RuPt2Ni2Si4 (P3m1)

This crystal was modelled from CoPt2Ni2Si4 (P3m1; itself made from NiSi2 by substitution) by replacing Co by Ru.

How was it computed?
PBE: plane-wave DFT (GPAW), gave the structure
MACE-MPA-0: machine-learned potential, relaxed for itself

Computing times, on virtual CPUs of a shared server
Method | k-points | One run
PBE (GPAW) | 10×10×4 | 2.3 min on 8 CPUs
rSCAN (Quantum ESPRESSO) | 10×10×4 | not given
MACE-MPA-0 | n/a | under 1 s on 1 CPU
One run is the wall time to compute the 9-atom cell from scratch, at fixed geometry with those k-points, plus any analysis of its bands, orbitals and charges, which differs between methods.

The density of states is a broadened average over interpolated bands, and can be 20% or more from the value at the Fermi level itself. The properties listed below are for a state with no moment on Ni.

Where are the atoms?
The crystal is trigonal (P3m1). Its primitive cell in POSCAR format:
RuPt2Ni2Si4
1.0
0 1.9814 -3.4319
0 1.9814 3.4319
9.8946 0 0
Si Ru Ni Pt
4 1 2 2
Direct
0.6667 0.3333 0.908
0 0 0.7357
0.3333 0.6667 0.6042
0.6667 0.3333 0.3737
0 0 0.9736
0.6667 0.3333 0.6596
0.3333 0.6667 0.3815
0 0 0.2585
0.3333 0.6667 0.1052

What is known of its stability?
At 0 K, MACE-MPA-0 finds it unstable against strain.

What does the calculation predict?
Property | PBE | MACE-MPA-0
Formation energy (eV/atom) | −0.257 | −0.279
Volume per atom (Å³) | 14.95 | 14.89
Density of states at E_F (states/eV per atom) | 0.43 | n/a

It has no band gap in PBE, and the states at the Fermi level are mainly Pt d, Ru d and Ni d.